Relaxed structures: CsAgC2

In CsAgC2, a fraction x of the C atoms was replaced by Si. Every composition used one cell of 8 atoms with 4 of these sites, and the atoms and the lattice relaxed.

CsAgC2 (P42/mmc), relaxed in AM05 (Quantum ESPRESSO):
{"group": "P4_2/mmc", "cell": {"a": 5.249, "c": 8.976}, "sites": [["Ag", "2b", 0.5, 0.5, 0], ["C", "4k", 0.119, 0.5, 0.5], ["Cs", "2e", 0, 0, 0.25]]}

CsAgC2 (P42/mmc), relaxed in vdW-DF2 (VASP):
{"group": "P4_2/mmc", "cell": {"a": 5.375, "c": 8.863}, "sites": [["Ag", "2b", 0.5, 0.5, 0], ["C", "4k", 0.1156, 0.5, 0.5], ["Cs", "2e", 0, 0, 0.25]]}

CsAgC2 (P42/mmc), relaxed in PBEsol+D3(BJ) (SIESTA) (doubtful: it relaxed to a cell whose proportions differ from the given one's by over 8%):
{"group": "P4_2/mmc", "cell": {"a": 5.278, "c": 7.825}, "sites": [["Ag", "2b", 0.5, 0.5, 0], ["C", "4k", 0.1209, 0.5, 0.5], ["Cs", "2e", 0, 0, 0.25]]}

Cs2Ag2SiC3 (Pmm2), relaxed in PBEsol (our DFT code):
{"group": "Pmm2", "cell": {"a": 5.248, "b": 8.401, "c": 5.94}, "sites": [["Ag", "1c", 0.5, 0, 0.4343], ["Ag", "1d", 0.5, 0.5, 0.6251], ["C", "1d", 0.5, 0.5, 0.9602], ["C", "2e", 0.119, 0, 0.4344], ["Cs", "2g", 0, 0.234, 0.9363], ["Si", "1d", 0.5, 0.5, 0.2392]]}

Cs2Ag2SiC3 (Pmm2), relaxed in r2SCAN+D3(BJ) (our DFT code):
{"group": "Pmm2", "cell": {"a": 5.279, "b": 8.293, "c": 5.961}, "sites": [["Ag", "1c", 0.5, 0, 0.4329], ["Ag", "1d", 0.5, 0.5, 0.6283], ["C", "1d", 0.5, 0.5, 0.9659], ["C", "2e", 0.1176, 0, 0.4328], ["Cs", "2g", 0, 0.2331, 0.9323], ["Si", "1d", 0.5, 0.5, 0.2426]]}

Cs2Ag2SiC3 (Pmm2), relaxed in PBEsol+D3(BJ) (SIESTA) (doubtful: it relaxed to a cell whose proportions differ from the given one's by over 8%):
{"group": "Pmm2", "cell": {"a": 5.288, "b": 7.634, "c": 5.969}, "sites": [["Ag", "1c", 0.5, 0, 0.4335], ["Ag", "1d", 0.5, 0.5, 0.6274], ["C", "1d", 0.5, 0.5, 0.9617], ["C", "2e", 0.121, 0, 0.4339], ["Cs", "2g", 0, 0.2364, 0.934], ["Si", "1d", 0.5, 0.5, 0.2416]]}

CsAgSiC (Ama2), unstable to distortion according to a learned potential, relaxed in PBEsol (our DFT code):
{"group": "Ama2", "cell": {"a": 8.002, "b": 8.736, "c": 8.101}, "sites": [["Ag", "4b", 0.25, 0.0934, 0.527], ["C", "4b", 0.25, 0.2624, 0.6924], ["Cs", "4a", 0, 0, 0.9382], ["Si", "4b", 0.25, 0.3923, 0.8424]]}

CsAgSiC (Ama2), unstable to distortion according to a learned potential, relaxed in AM05 (Quantum ESPRESSO) (doubtful: it relaxed to a cell whose proportions differ from the given one's by over 8%):
{"group": "Ama2", "cell": {"a": 8.768, "b": 8.524, "c": 8.38}, "sites": [["Ag", "4b", 0.25, 0.0853, 0.5272], ["C", "4b", 0.25, 0.2528, 0.6936], ["Cs", "4a", 0, 0, 0.9439], ["Si", "4b", 0.25, 0.3901, 0.8353]]}

CsAgSiC (Ama2), unstable to distortion according to a learned potential, relaxed in r2SCAN+D3(BJ) (our DFT code) (doubtful: it relaxed to a cell whose proportions differ from the given one's by over 8%):
{"group": "Ama2", "cell": {"a": 7.949, "b": 9.128, "c": 7.675}, "sites": [["Ag", "4b", 0.25, 0.0976, 0.5227], ["C", "4b", 0.25, 0.2685, 0.6902], ["Cs", "4a", 0, 0, 0.9331], ["Si", "4b", 0.25, 0.3865, 0.8541]]}

Cs2Ag2Si3C (Pmm2), unstable to distortion according to a learned potential, relaxed in PBEsol (our DFT code):
{"group": "Pmm2", "cell": {"a": 6.695, "b": 8.536, "c": 5.994}, "sites": [["Ag", "1c", 0.5, 0, 0.3906], ["Ag", "1d", 0.5, 0.5, 0.5579], ["C", "1c", 0.5, 0, 0.057], ["Cs", "2g", 0, 0.2307, 0.0534], ["Si", "1c", 0.5, 0, 0.7787], ["Si", "2f", 0.1542, 0.5, 0.5545]]}

Cs2Ag2Si3C (Pmm2), unstable to distortion according to a learned potential, relaxed in r2SCAN+D3(BJ) (our DFT code):
{"group": "Pmm2", "cell": {"a": 6.716, "b": 8.453, "c": 6.025}, "sites": [["Ag", "1c", 0.5, 0, 0.3891], ["Ag", "1d", 0.5, 0.5, 0.5584], ["C", "1c", 0.5, 0, 0.053], ["Cs", "2g", 0, 0.2296, 0.0557], ["Si", "1c", 0.5, 0, 0.7773], ["Si", "2f", 0.1531, 0.5, 0.5554]]}

CsAgSi2 (P42/mmc), unstable to distortion according to a learned potential, relaxed in PBEsol (our DFT code):
{"group": "P4_2/mmc", "cell": {"a": 6.741, "c": 8.196}, "sites": [["Ag", "2b", 0.5, 0.5, 0], ["Cs", "2e", 0, 0, 0.25], ["Si", "4k", 0.154, 0.5, 0.5]]}

CsAgSi2 (P42/mmc), unstable to distortion according to a learned potential, relaxed in AM05 (Quantum ESPRESSO) (doubtful: it relaxed to a cell whose proportions differ from the given one's by over 8%):
{"group": "P4_2/mmc", "cell": {"a": 6.759, "c": 9.28}, "sites": [["Ag", "2b", 0.5, 0.5, 0], ["Cs", "2e", 0, 0, 0.25], ["Si", "4k", 0.1538, 0.5, 0.5]]}

CsAgSi2 (P42/mmc), unstable to distortion according to a learned potential, relaxed in vdW-DF2 (VASP):
{"group": "P4_2/mmc", "cell": {"a": 6.912, "c": 8.661}, "sites": [["Ag", "2b", 0.5, 0.5, 0], ["Cs", "2e", 0, 0, 0.25], ["Si", "4k", 0.1509, 0.5, 0.5]]}

CsAgSi2 (P42/mmc), unstable to distortion according to a learned potential, relaxed in r2SCAN+D3(BJ) (our DFT code):
{"group": "P4_2/mmc", "cell": {"a": 6.771, "c": 7.921}, "sites": [["Ag", "2b", 0.5, 0.5, 0], ["Cs", "2e", 0, 0, 0.25], ["Si", "4k", 0.1526, 0.5, 0.5]]}
